Relaxed structures: Mg2Zn3S4Se

In Mg2Zn3S4Se, every Zn atom was replaced by Be or Cd. Each began in the structure of Mg2Zn3S4Se, and the atoms and the lattice relaxed within its symmetry.

Mg2Zn3S4Se (Imm2), relaxed in WC (SIESTA):
{"group": "Imm2", "cell": {"a": 3.927, "b": 3.942, "c": 27.942}, "sites": [["Mg", "2a", 0, 0, 0.6942], ["Mg", "2a", 0, 0, 0.9035], ["S", "2b", 0, 0.5, 0.0489], ["S", "2b", 0, 0.5, 0.4559], ["S", "2b", 0, 0.5, 0.6419], ["S", "2b", 0, 0.5, 0.8514], ["Se", "2b", 0, 0.5, 0.2523], ["Zn", "2a", 0, 0, 0.095], ["Zn", "2a", 0, 0, 0.3045], ["Zn", "2a", 0, 0, 0.5024]]}

Mg2Be3S4Se (Imm2), relaxed in r2SCAN (our DFT code):
{"group": "Imm2", "cell": {"a": 3.648, "b": 3.669, "c": 26.969}, "sites": [["Be", "2a", 0, 0, 0.0918], ["Be", "2a", 0, 0, 0.304], ["Be", "2a", 0, 0, 0.5059], ["Mg", "2a", 0, 0, 0.6927], ["Mg", "2a", 0, 0, 0.905], ["S", "2b", 0, 0.5, 0.049], ["S", "2b", 0, 0.5, 0.4634], ["S", "2b", 0, 0.5, 0.6346], ["S", "2b", 0, 0.5, 0.8469], ["Se", "2b", 0, 0.5, 0.2565]]}

Mg2Cd3S4Se (Imm2), relaxed in r2SCAN (our DFT code):
{"group": "Imm2", "cell": {"a": 4.138, "b": 4.145, "c": 29.074}, "sites": [["Cd", "2a", 0, 0, 0.5021], ["Cd", "2a", 0, 0, 0.6957], ["Cd", "2a", 0, 0, 0.9004], ["Mg", "2a", 0, 0, 0.0988], ["Mg", "2a", 0, 0, 0.3032], ["S", "2b", 0, 0.5, 0.0531], ["S", "2b", 0, 0.5, 0.4512], ["S", "2b", 0, 0.5, 0.6445], ["S", "2b", 0, 0.5, 0.8493], ["Se", "2b", 0, 0.5, 0.2518]]}

Mg2Cd3S4Se (Imm2), relaxed in WC (SIESTA):
{"group": "Imm2", "cell": {"a": 4.143, "b": 4.146, "c": 28.918}, "sites": [["Cd", "2b", 0, 0.5, 0.5015], ["Cd", "2b", 0, 0.5, 0.6955], ["Cd", "2b", 0, 0.5, 0.901], ["Mg", "2b", 0, 0.5, 0.0984], ["Mg", "2b", 0, 0.5, 0.3037], ["S", "2a", 0, 0, 0.052], ["S", "2a", 0, 0, 0.4513], ["S", "2a", 0, 0, 0.6448], ["S", "2a", 0, 0, 0.8504], ["Se", "2a", 0, 0, 0.2514]]}

Mg2Cd3S4Se (Imm2), held on the lattice of Mg2Zn3S4Se, relaxed in r2SCAN (our DFT code):
{"group": "Imm2", "cell": {"a": 3.915, "b": 3.927, "c": 27.855}, "sites": [["Cd", "2b", 0, 0.5, 0.1], ["Cd", "2b", 0, 0.5, 0.3044], ["Cd", "2b", 0, 0.5, 0.4973], ["Mg", "2b", 0, 0.5, 0.6968], ["Mg", "2b", 0, 0.5, 0.9009], ["S", "2a", 0, 0, 0.0489], ["S", "2a", 0, 0, 0.4462], ["S", "2a", 0, 0, 0.6517], ["S", "2a", 0, 0, 0.856], ["Se", "2a", 0, 0, 0.2479]]}
